Relaxed structures: LaNi2Ge2

In LaNi2Ge2, every Ni atom was replaced by Ru or Pd. Each began in the structure of LaNi2Ge2, and the atoms and the lattice relaxed within its symmetry.

LaNi2Ge2 (I4/mmm), relaxed in PBE (CP2K):
{"group": "I4/mmm", "cell": {"a": 4.229, "c": 10.006}, "sites": [["Ge", "4e", 0, 0, 0.3645], ["La", "2a", 0, 0, 0], ["Ni", "4d", 0, 0.5, 0.25]]}

LaRu2Ge2 (I4/mmm), relaxed in PBEsol (VASP):
{"group": "I4/mmm", "cell": {"a": 4.271, "c": 10.048}, "sites": [["Ge", "4e", 0, 0, 0.3655], ["La", "2a", 0, 0, 0], ["Ru", "4d", 0, 0.5, 0.25]]}

LaRu2Ge2 (I4/mmm), relaxed in PBE (CP2K):
{"group": "I4/mmm", "cell": {"a": 4.338, "c": 10.254}, "sites": [["Ge", "4e", 0, 0, 0.3638], ["La", "2a", 0, 0, 0], ["Ru", "4d", 0, 0.5, 0.25]]}

LaPd2Ge2 (I4/mmm), relaxed in WC (GPAW):
{"group": "I4/mmm", "cell": {"a": 4.348, "c": 10.11}, "sites": [["Ge", "4e", 0, 0, 0.3758], ["La", "2a", 0, 0, 0], ["Pd", "4d", 0, 0.5, 0.25]]}

LaPd2Ge2 (I4/mmm), relaxed in PBE (CP2K):
{"group": "I4/mmm", "cell": {"a": 4.431, "c": 10.235}, "sites": [["Ge", "4e", 0, 0, 0.3754], ["La", "2a", 0, 0, 0], ["Pd", "4d", 0, 0.5, 0.25]]}

LaPd2Ge2 (I4/mmm), held on the lattice of LaNi2Ge2, relaxed in PBEsol (VASP):
{"group": "I4/mmm", "cell": {"a": 4.156, "c": 9.77}, "sites": [["Ge", "4e", 0, 0, 0.38], ["La", "2a", 0, 0, 0], ["Pd", "4d", 0, 0.5, 0.25]]}

LaPd2Ge2 (I4/mmm), held on the lattice of LaNi2Ge2, relaxed in PBE (CP2K):
{"group": "I4/mmm", "cell": {"a": 4.229, "c": 10.007}, "sites": [["Ge", "4e", 0, 0, 0.38], ["La", "2a", 0, 0, 0], ["Pd", "4d", 0, 0.5, 0.25]]}
